Relaxed structures: Ge3SnC4

In Ge3SnC4, every Ge atom was replaced by Hf or Ta. Each began in the structure of Ge3SnC4, and the atoms and the lattice relaxed within its symmetry.

Hf3SnC4 (Pm), unstable to distortion according to a learned potential, relaxed in PBEsol (VASP):
{"group": "Pm", "cell": {"a": 5.347, "b": 3.019, "c": 6.696, "beta": 90.44}, "sites": [["C", "1a", 0.2882, 0, 0.7283], ["C", "1b", 0.3362, 0.5, 0.6028], ["C", "1b", 0.6133, 0.5, 0.552], ["C", "1b", 0.7521, 0.5, 0.3563], ["Hf", "1a", 0.4689, 0, 0.3046], ["Hf", "1a", 0.9434, 0, 0.548], ["Hf", "1b", 0.5678, 0.5, 0.8843], ["Sn", "1a", 0.03, 0, 0.0236]]}

Ta3SnC4 (Pm), unstable to distortion according to a learned potential, relaxed in PBEsol (VASP):
{"group": "Pm", "cell": {"a": 4.736, "b": 2.87, "c": 8.071, "beta": 100.48}, "sites": [["C", "1a", 0.377, 0, 0.7116], ["C", "1b", 0.455, 0.5, 0.6401], ["C", "1b", 0.7145, 0.5, 0.388], ["C", "1b", 0.719, 0.5, 0.5672], ["Sn", "1a", 0.8953, 0, 0.0446], ["Ta", "1a", 0.0375, 0, 0.4983], ["Ta", "1a", 0.4545, 0, 0.2363], ["Ta", "1b", 0.3473, 0.5, 0.9138]]}

Hf3SnC4 (Pm), held on the lattice of Ge3SnC4, relaxed in r2SCAN (VASP):
{"group": "Pm", "cell": {"a": 4.761, "b": 2.923, "c": 8.184, "beta": 94.33}, "sites": [["C", "1a", 0.2551, 0, 0.744], ["C", "1b", 0.2847, 0.5, 0.6428], ["C", "1b", 0.5671, 0.5, 0.5748], ["C", "1b", 0.6209, 0.5, 0.4062], ["Hf", "1a", 0.6296, 0, 0.2087], ["Hf", "1a", 0.9252, 0, 0.5454], ["Hf", "1b", 0.6062, 0.5, 0.8556], ["Sn", "1a", 0.1111, 0, 0.0226]]}

Hf3SnC4 (Pm), held on the lattice of Ge3SnC4, relaxed in PBEsol (VASP):
{"group": "Pm", "cell": {"a": 4.786, "b": 2.894, "c": 8.117, "beta": 94.06}, "sites": [["C", "1a", 0.2607, 0, 0.7453], ["C", "1b", 0.2808, 0.5, 0.6462], ["C", "1b", 0.5588, 0.5, 0.5732], ["C", "1b", 0.6162, 0.5, 0.4056], ["Hf", "1a", 0.6351, 0, 0.207], ["Hf", "1a", 0.9219, 0, 0.5485], ["Hf", "1b", 0.6101, 0.5, 0.854], ["Sn", "1a", 0.1163, 0, 0.02]]}
